LuBiTi2O6 (P4/mmm)

This crystal was modelled from LaYAl2O6 (P4/mmm; itself made from LaAlO3 by substitution) by replacing Y by Bi, then replacing La by Lu, then replacing Al by Ti.

Method
The geometry is from LDA (our DFT code, 420 eV cutoff) under symmetry constraints. Values from the machine-learned potential MACE-MPA-0 follow a separate relaxation.

Computing times, on virtual CPUs of a shared Intel Xeon (Granite Rapids) server
Method | k-points | One run
LDA (our DFT code) | 9×9×5 | 55 s on 1 CPU
r2SCAN (VASP) | 9×9×5 | not given
HSE06 (our DFT code) | 5×5×3 | 1.7 min on 2 CPUs
MACE-MPA-0 | n/a | under 1 s on 1 CPU
One run is the wall time to compute the 10-atom cell from scratch, at fixed geometry with those k-points, plus any analysis of its bands, orbitals and charges, which differs between methods.

A machine-learned potential finds that this structure, once disturbed, distorts and gains at least 182 meV per atom. The density of states is a broadened average over interpolated bands, and can be 20% or more from the value at the Fermi level itself. LDA: This metal's shear constants change too much with the k-mesh or smearing to give.

Structure
{"space_group": "P4/mmm (No. 123)", "abc_angstrom": [3.818, 3.818, 7.819], "angles": [90, 90, 90], "sites": [["O", "4i", 0, 0.5, 0.2939], ["O", "1a", 0, 0, 0], ["O", "1b", 0, 0, 0.5], ["Ti", "2g", 0, 0, 0.2599], ["Bi", "1c", 0.5, 0.5, 0], ["Lu", "1d", 0.5, 0.5, 0.5]]}

Properties
Property | Method and value
Formation energy (eV/atom) | LDA gives −2.803, MACE-MPA-0 gives −2.635
Volume per atom (Å³) | LDA gives 11.40, MACE-MPA-0 gives 11.89
Density of states at E_F (states/eV per atom) | LDA gives 0.59
Highest phonon at Γ (cm⁻¹) | LDA gives 759, MACE-MPA-0 gives 640

It has no band gap in LDA, and the states at the Fermi level are mainly Bi p and Ti d.

Stability
At 0 K, LDA finds it unstable against strain.